Relaxed structures: Ga2SeS

A second layer was laid on a sheet of Ga2SeS, in different stackings. The atoms and the in-plane lattice relaxed, and the threefold axis kept the layers from sliding.

A sheet of Ga2SeS, relaxed in PBE+D3(BJ) (GPAW):
4
Lattice="3.6915 0 0 -1.8457 3.1969 0 0 0 17.7335" pbc="T T F"
Se 0 0 6.489
Ga 1.846 1.066 7.72
Ga 1.846 1.066 10.176
S 0 0 11.24

A sheet of Ga2SeS, two layers, parallel, Se over Ga, relaxed in PBE+D3(BJ) (GPAW):
8
Lattice="3.6926 0 0 -1.8463 3.1979 0 0 0 25.5019" pbc="T T F"
Se 0 0 6.452
Ga 1.846 1.066 7.681
Ga 1.846 1.066 10.136
S 0 0 11.195
Se 1.846 1.066 14.308
Ga 0 2.132 15.533
Ga 0 2.132 17.988
S 1.846 1.066 19.05

A sheet of Ga2SeS, two layers, parallel, Se over S, relaxed in PBE+D3(BJ) (GPAW):
8
Lattice="3.6885 0 0 -1.8443 3.1944 0 0 0 26.2019" pbc="T T F"
Se 0 0 6.483
Ga 1.844 1.065 7.714
Ga 1.844 1.065 10.169
S 0 0 11.232
Se 0 0 14.969
Ga 1.844 1.065 16.2
Ga 1.844 1.065 18.656
S 0 0 19.72

A sheet of Ga2SeS, two layers, turned 180°, Se over Ga, relaxed in PBE+D3(BJ) (GPAW):
8
Lattice="3.6916 0 0 -1.8458 3.197 0 0 0 25.5019" pbc="T T F"
Se 0 0 6.438
Ga 1.846 1.066 7.668
Ga 1.846 1.066 10.123
S 0 0 11.183
Se 1.846 1.066 14.319
Ga 0 0 15.546
Ga 0 0 18.001
S 1.846 1.066 19.064

A sheet of Ga2SeS, two layers, turned 180°, Se over S, relaxed in PBE+D3(BJ) (GPAW):
8
Lattice="3.6885 0 0 -1.8442 3.1943 0 0 0 26.2019" pbc="T T F"
Se 0 0 6.485
Ga 1.844 1.065 7.716
Ga 1.844 1.065 10.171
S 0 0 11.234
Se 0 0 14.967
Ga 0 2.13 16.198
Ga 0 2.13 18.654
S 0 0 19.718
